Relaxed structures: InGa2AlSb2As2

A uniaxial stress strained InGa2AlSb2As2 along [001]. Positive strain is tensile. Indices refer to the conventional cell of the ordered crystal (Cm). The atoms and the rest of the lattice relaxed, so that the only stress is the imposed one.

InGa2AlSb2As2 (Cm), relaxed in HSE06 (our DFT code):
{"group": "Cm", "cell": {"a": 14.043, "b": 4.262, "c": 7.391, "beta": 99.76}, "sites": [["Al", "2a", 0.0038, 0, 0.9811], ["As", "2a", 0.0624, 0, 0.6816], ["As", "2a", 0.3187, 0, 0.4593], ["Ga", "2a", 0.2423, 0, 0.7356], ["Ga", "2a", 0.4974, 0, 0.5172], ["In", "2a", 0.258, 0.5, 0.2658], ["Sb", "2a", 0.0555, 0.5, 0.1898], ["Sb", "2a", 0.312, 0.5, 0.9197]]}

InGa2AlSb2As2 (Cm), relaxed in PBE0+SOC (our DFT code):
{"group": "Cm", "cell": {"a": 14.03, "b": 4.256, "c": 7.385, "beta": 99.75}, "sites": [["Al", "2a", 0.0038, 0, 0.9812], ["As", "2a", 0.0624, 0, 0.6815], ["As", "2a", 0.3187, 0, 0.4592], ["Ga", "2a", 0.2422, 0, 0.7355], ["Ga", "2a", 0.4974, 0, 0.5172], ["In", "2a", 0.258, 0.5, 0.2658], ["Sb", "2a", 0.0556, 0.5, 0.19], ["Sb", "2a", 0.3119, 0.5, 0.9197]]}

InGa2AlSb2As2 (Cm), -1% uniaxial strain along [001], relaxed in HSE06 (our DFT code):
{"group": "Cm", "cell": {"a": 14.071, "b": 4.276, "c": 7.317, "beta": 99.87}, "sites": [["Al", "2a", 0.4964, 0.5, 0.0187], ["As", "2a", 0.1811, 0.5, 0.5409], ["As", "2a", 0.4375, 0.5, 0.3191], ["Ga", "2a", 0.0027, 0.5, 0.4825], ["Ga", "2a", 0.258, 0.5, 0.2639], ["In", "2a", 0.2422, 0, 0.7334], ["Sb", "2a", 0.1879, 0, 0.0809], ["Sb", "2a", 0.4442, 0, 0.8107]]}

InGa2AlSb2As2 (Cm), -1% uniaxial strain along [001], relaxed in PBEsol (our DFT code):
{"group": "Cm", "cell": {"a": 14.01, "b": 4.267, "c": 7.286, "beta": 99.97}, "sites": [["Al", "2a", 0.496, 0.5, 0.019], ["As", "2a", 0.1809, 0.5, 0.5402], ["As", "2a", 0.4375, 0.5, 0.3203], ["Ga", "2a", 0.0027, 0.5, 0.4817], ["Ga", "2a", 0.2584, 0.5, 0.2642], ["In", "2a", 0.2419, 0, 0.7332], ["Sb", "2a", 0.1882, 0, 0.0817], ["Sb", "2a", 0.4445, 0, 0.8098]]}

InGa2AlSb2As2 (Cm), -1% uniaxial strain along [001], relaxed in r2SCAN (our DFT code):
{"group": "Cm", "cell": {"a": 14.056, "b": 4.278, "c": 7.311, "beta": 99.92}, "sites": [["Al", "2a", 0.4964, 0.5, 0.0192], ["As", "2a", 0.1807, 0.5, 0.54], ["As", "2a", 0.4374, 0.5, 0.3195], ["Ga", "2a", 0.0027, 0.5, 0.4823], ["Ga", "2a", 0.2582, 0.5, 0.2643], ["In", "2a", 0.242, 0, 0.7328], ["Sb", "2a", 0.1882, 0, 0.0816], ["Sb", "2a", 0.4445, 0, 0.8104]]}

InGa2AlSb2As2 (Cm), -2% uniaxial strain along [001], relaxed in HSE06 (our DFT code):
{"group": "Cm", "cell": {"a": 14.099, "b": 4.292, "c": 7.244, "beta": 100.01}, "sites": [["Al", "2a", 0.4966, 0.5, 0.0185], ["As", "2a", 0.1809, 0.5, 0.541], ["As", "2a", 0.4374, 0.5, 0.3198], ["Ga", "2a", 0.0028, 0.5, 0.4822], ["Ga", "2a", 0.2583, 0.5, 0.2633], ["In", "2a", 0.2423, 0, 0.7325], ["Sb", "2a", 0.1878, 0, 0.0815], ["Sb", "2a", 0.4439, 0, 0.8112]]}

InGa2AlSb2As2 (Cm), -2% uniaxial strain along [001], relaxed in PBEsol (our DFT code):
{"group": "Cm", "cell": {"a": 14.038, "b": 4.284, "c": 7.213, "beta": 100.11}, "sites": [["Al", "2a", 0.4962, 0.5, 0.0188], ["As", "2a", 0.1807, 0.5, 0.5404], ["As", "2a", 0.4374, 0.5, 0.321], ["Ga", "2a", 0.0028, 0.5, 0.4813], ["Ga", "2a", 0.2587, 0.5, 0.2636], ["In", "2a", 0.242, 0, 0.7323], ["Sb", "2a", 0.188, 0, 0.0825], ["Sb", "2a", 0.4441, 0, 0.8102]]}

InGa2AlSb2As2 (Cm), -2% uniaxial strain along [001], relaxed in r2SCAN (our DFT code):
{"group": "Cm", "cell": {"a": 14.084, "b": 4.294, "c": 7.237, "beta": 100.06}, "sites": [["Al", "2a", 0.4966, 0.5, 0.019], ["As", "2a", 0.1805, 0.5, 0.5401], ["As", "2a", 0.4373, 0.5, 0.3202], ["Ga", "2a", 0.0028, 0.5, 0.4819], ["Ga", "2a", 0.2585, 0.5, 0.2637], ["In", "2a", 0.2421, 0, 0.7319], ["Sb", "2a", 0.1881, 0, 0.0821], ["Sb", "2a", 0.4442, 0, 0.811]]}

InGa2AlSb2As2 (Cm), -3% uniaxial strain along [001], relaxed in HSE06 (our DFT code):
{"group": "Cm", "cell": {"a": 14.126, "b": 4.308, "c": 7.17, "beta": 100.16}, "sites": [["Al", "2a", 0.4968, 0.5, 0.0183], ["As", "2a", 0.1806, 0.5, 0.5412], ["As", "2a", 0.4373, 0.5, 0.3205], ["Ga", "2a", 0.0029, 0.5, 0.4819], ["Ga", "2a", 0.2586, 0.5, 0.2627], ["In", "2a", 0.2424, 0, 0.7316], ["Sb", "2a", 0.1876, 0, 0.0821], ["Sb", "2a", 0.4437, 0, 0.8118]]}

InGa2AlSb2As2 (Cm), -3% uniaxial strain along [001], relaxed in PBEsol (our DFT code):
{"group": "Cm", "cell": {"a": 14.067, "b": 4.302, "c": 7.139, "beta": 100.3}, "sites": [["Al", "2a", 0.4964, 0.5, 0.0185], ["As", "2a", 0.1805, 0.5, 0.5405], ["As", "2a", 0.4374, 0.5, 0.3218], ["Ga", "2a", 0.0029, 0.5, 0.4808], ["Ga", "2a", 0.259, 0.5, 0.263], ["In", "2a", 0.242, 0, 0.7314], ["Sb", "2a", 0.1879, 0, 0.0833], ["Sb", "2a", 0.4439, 0, 0.8108]]}

InGa2AlSb2As2 (Cm), -3% uniaxial strain along [001], relaxed in r2SCAN (our DFT code):
{"group": "Cm", "cell": {"a": 14.11, "b": 4.311, "c": 7.163, "beta": 100.22}, "sites": [["Al", "2a", 0.4968, 0.5, 0.0188], ["As", "2a", 0.1803, 0.5, 0.5403], ["As", "2a", 0.4373, 0.5, 0.3209], ["Ga", "2a", 0.0029, 0.5, 0.4816], ["Ga", "2a", 0.2588, 0.5, 0.2631], ["In", "2a", 0.2422, 0, 0.731], ["Sb", "2a", 0.188, 0, 0.0828], ["Sb", "2a", 0.4439, 0, 0.8116]]}

InGa2AlSb2As2 (Cm), -3% uniaxial strain along [001], relaxed in PBE0+SOC (our DFT code):
{"group": "Cm", "cell": {"a": 14.113, "b": 4.302, "c": 7.163, "beta": 100.15}, "sites": [["Al", "2a", 0.4968, 0.5, 0.0183], ["As", "2a", 0.1806, 0.5, 0.5413], ["As", "2a", 0.4373, 0.5, 0.3206], ["Ga", "2a", 0.003, 0.5, 0.4819], ["Ga", "2a", 0.2586, 0.5, 0.2628], ["In", "2a", 0.2424, 0, 0.7316], ["Sb", "2a", 0.1877, 0, 0.082], ["Sb", "2a", 0.4436, 0, 0.8116]]}

InGa2AlSb2As2 (Cm), -3% uniaxial strain along [001], relaxed in LDA (CP2K):
{"group": "Cm", "cell": {"a": 13.963, "b": 4.268, "c": 7.081, "beta": 100.3}, "sites": [["Al", "2a", 0.4967, 0.5, 0.0177], ["As", "2a", 0.1805, 0.5, 0.5409], ["As", "2a", 0.4374, 0.5, 0.3209], ["Ga", "2a", 0.0027, 0.5, 0.4812], ["Ga", "2a", 0.2588, 0.5, 0.2625], ["In", "2a", 0.2423, 0, 0.7321], ["Sb", "2a", 0.1877, 0, 0.0833], ["Sb", "2a", 0.4439, 0, 0.8113]]}

InGa2AlSb2As2 (Cm), -3% uniaxial strain along [001], other dimensions held, relaxed in HSE06 (our DFT code):
{"group": "Cm", "cell": {"a": 14.031, "b": 4.262, "c": 7.17, "beta": 99.47}, "sites": [["Al", "2a", 0.4969, 0.5, 0.0185], ["As", "2a", 0.1804, 0.5, 0.541], ["As", "2a", 0.4373, 0.5, 0.3208], ["Ga", "2a", 0.0028, 0.5, 0.4818], ["Ga", "2a", 0.2588, 0.5, 0.2627], ["In", "2a", 0.2424, 0, 0.7317], ["Sb", "2a", 0.1876, 0, 0.082], ["Sb", "2a", 0.4437, 0, 0.8117]]}

InGa2AlSb2As2 (Cm), -3% uniaxial strain along [001], other dimensions held, relaxed in PBEsol (our DFT code):
{"group": "Cm", "cell": {"a": 13.968, "b": 4.252, "c": 7.139, "beta": 99.55}, "sites": [["Al", "2a", 0.4965, 0.5, 0.0187], ["As", "2a", 0.1803, 0.5, 0.5403], ["As", "2a", 0.4373, 0.5, 0.3221], ["Ga", "2a", 0.0028, 0.5, 0.4807], ["Ga", "2a", 0.2592, 0.5, 0.263], ["In", "2a", 0.2421, 0, 0.7315], ["Sb", "2a", 0.1879, 0, 0.0831], ["Sb", "2a", 0.4438, 0, 0.8107]]}

InGa2AlSb2As2 (Cm), -3% uniaxial strain along [001], other dimensions held, relaxed in r2SCAN (our DFT code):
{"group": "Cm", "cell": {"a": 14.017, "b": 4.264, "c": 7.163, "beta": 99.51}, "sites": [["Al", "2a", 0.4968, 0.5, 0.0189], ["As", "2a", 0.1801, 0.5, 0.5401], ["As", "2a", 0.4372, 0.5, 0.3211], ["Ga", "2a", 0.0028, 0.5, 0.4815], ["Ga", "2a", 0.259, 0.5, 0.2631], ["In", "2a", 0.2422, 0, 0.7311], ["Sb", "2a", 0.188, 0, 0.0827], ["Sb", "2a", 0.4439, 0, 0.8114]]}
